Relaxed structures: LuCoGa5

A uniaxial stress strained LuCoGa5 along [001]. Positive strain is tensile. Indices refer to the conventional cell of the ordered crystal (P4/mmm). The atoms and the rest of the lattice relaxed, so that the only stress is the imposed one.

LuCoGa5 (P4/mmm), relaxed in LDA (our DFT code):
{"group": "P4/mmm", "cell": {"a": 4.07, "c": 6.563}, "sites": [["Co", "1b", 0, 0, 0.5], ["Ga", "1c", 0.5, 0.5, 0], ["Ga", "4i", 0, 0.5, 0.3071], ["Lu", "1a", 0, 0, 0]]}

LuCoGa5 (P4/mmm), -1% uniaxial strain along [001], relaxed in PBE (VASP):
{"group": "P4/mmm", "cell": {"a": 4.208, "c": 6.684}, "sites": [["Co", "1b", 0, 0, 0.5], ["Ga", "1c", 0.5, 0.5, 0], ["Ga", "4i", 0, 0.5, 0.3076], ["Lu", "1a", 0, 0, 0]]}

LuCoGa5 (P4/mmm), -1% uniaxial strain along [001], relaxed in LDA (our DFT code):
{"group": "P4/mmm", "cell": {"a": 4.081, "c": 6.496}, "sites": [["Co", "1b", 0, 0, 0.5], ["Ga", "1c", 0.5, 0.5, 0], ["Ga", "4i", 0, 0.5, 0.3065], ["Lu", "1a", 0, 0, 0]]}

LuCoGa5 (P4/mmm), -1% uniaxial strain along [001], relaxed in r2SCAN (our DFT code):
{"group": "P4/mmm", "cell": {"a": 4.154, "c": 6.592}, "sites": [["Co", "1b", 0, 0, 0.5], ["Ga", "1c", 0.5, 0.5, 0], ["Ga", "4i", 0, 0.5, 0.3078], ["Lu", "1a", 0, 0, 0]]}

LuCoGa5 (P4/mmm), -2% uniaxial strain along [001], relaxed in PBE (VASP):
{"group": "P4/mmm", "cell": {"a": 4.221, "c": 6.617}, "sites": [["Co", "1b", 0, 0, 0.5], ["Ga", "1c", 0.5, 0.5, 0], ["Ga", "4i", 0, 0.5, 0.3069], ["Lu", "1a", 0, 0, 0]]}

LuCoGa5 (P4/mmm), -2% uniaxial strain along [001], relaxed in LDA (our DFT code):
{"group": "P4/mmm", "cell": {"a": 4.093, "c": 6.431}, "sites": [["Co", "1b", 0, 0, 0.5], ["Ga", "1c", 0.5, 0.5, 0], ["Ga", "4i", 0, 0.5, 0.3059], ["Lu", "1a", 0, 0, 0]]}

LuCoGa5 (P4/mmm), -2% uniaxial strain along [001], relaxed in r2SCAN (our DFT code):
{"group": "P4/mmm", "cell": {"a": 4.166, "c": 6.526}, "sites": [["Co", "1b", 0, 0, 0.5], ["Ga", "1c", 0.5, 0.5, 0], ["Ga", "4i", 0, 0.5, 0.3072], ["Lu", "1a", 0, 0, 0]]}

LuCoGa5 (P4/mmm), -3% uniaxial strain along [001], relaxed in PBE (VASP):
{"group": "P4/mmm", "cell": {"a": 4.234, "c": 6.549}, "sites": [["Co", "1b", 0, 0, 0.5], ["Ga", "1c", 0.5, 0.5, 0], ["Ga", "4i", 0, 0.5, 0.3063], ["Lu", "1a", 0, 0, 0]]}

LuCoGa5 (P4/mmm), -3% uniaxial strain along [001], relaxed in LDA (our DFT code):
{"group": "P4/mmm", "cell": {"a": 4.106, "c": 6.365}, "sites": [["Co", "1b", 0, 0, 0.5], ["Ga", "1c", 0.5, 0.5, 0], ["Ga", "4i", 0, 0.5, 0.3053], ["Lu", "1a", 0, 0, 0]]}

LuCoGa5 (P4/mmm), -3% uniaxial strain along [001], relaxed in r2SCAN (our DFT code):
{"group": "P4/mmm", "cell": {"a": 4.179, "c": 6.459}, "sites": [["Co", "1b", 0, 0, 0.5], ["Ga", "1c", 0.5, 0.5, 0], ["Ga", "4i", 0, 0.5, 0.3065], ["Lu", "1a", 0, 0, 0]]}

LuCoGa5 (P4/mmm), -3% uniaxial strain along [001], other dimensions held, relaxed in PBE (VASP):
{"group": "P4/mmm", "cell": {"a": 4.197, "c": 6.549}, "sites": [["Co", "1b", 0, 0, 0.5], ["Ga", "1c", 0.5, 0.5, 0], ["Ga", "4i", 0, 0.5, 0.3062], ["Lu", "1a", 0, 0, 0]]}

LuCoGa5 (P4/mmm), -3% uniaxial strain along [001], other dimensions held, relaxed in LDA (our DFT code):
{"group": "P4/mmm", "cell": {"a": 4.07, "c": 6.365}, "sites": [["Co", "1b", 0, 0, 0.5], ["Ga", "1c", 0.5, 0.5, 0], ["Ga", "4i", 0, 0.5, 0.3051], ["Lu", "1a", 0, 0, 0]]}

LuCoGa5 (P4/mmm), -3% uniaxial strain along [001], other dimensions held, relaxed in r2SCAN (our DFT code):
{"group": "P4/mmm", "cell": {"a": 4.144, "c": 6.459}, "sites": [["Co", "1b", 0, 0, 0.5], ["Ga", "1c", 0.5, 0.5, 0], ["Ga", "4i", 0, 0.5, 0.3064], ["Lu", "1a", 0, 0, 0]]}
